Trigonal Cd2Hg6SeSTe6 from first principles

This crystal was modelled from CdHg3SeTe3 (R3m; itself made from CdHg3Te4 by substitution) by replacing 50% of the Se by S in an ordered pattern.

How was it computed?
Structure relaxed by PBEsol in the program VASP. Relaxed separately: the machine-learned potential PET-MAD-S 1.6.

Computing times, on virtual CPUs of a shared server
Method | k-points | One run
PBEsol (VASP) | 3×3×3 | 4.5 min on 2 CPUs
PET-MAD-S 1.6 | n/a | under 1 s on 1 CPU
One run is the wall time to compute the 16-atom cell from scratch, at fixed geometry with those k-points, plus any analysis of its bands, orbitals and charges, which differs between methods.

The formation energy's elemental references include the S8 molecule.

What does the calculation predict?
Property | PBEsol | PET-MAD-S 1.6
Formation energy (eV/atom) | −0.201 | −0.307
Volume per atom (Å³) | 32.57 | 33.42
Bulk modulus (GPa) | n/a | 41

It has no band gap in PBEsol.

What is known of its stability?
At 0 K, PET-MAD-S 1.6 finds no imaginary vibration at the zone centre.

Where are the atoms?
The crystal is trigonal (R3m). Its primitive cell in fractional coordinates:
a, b, c = 9.018, 9.018, 9.047 Å; α, β, γ = 60.11°, 119.89°, 120°
S 0.3732 0.6268 0.1195
Se 0.8728 0.1272 0.6184
Cd 0.9917 0.0083 0.9752
Cd 0.4882 0.5118 0.4645
Te 0.8695 0.6204 0.6287
Te 0.3715 0.1221 0.1272
Te 0.3796 0.1305 0.6287
Te 0.8779 0.6285 0.1272
Te 0.3796 0.6204 0.6287
Te 0.8779 0.1221 0.1272
Hg 0.506 0.9993 0.5074
Hg 0.0173 0.5032 0.0109
Hg 0.0007 0.494 0.5074
Hg 0.4968 0.9827 0.0109
Hg 0.0007 0.9993 0.5074
Hg 0.4968 0.5032 0.0109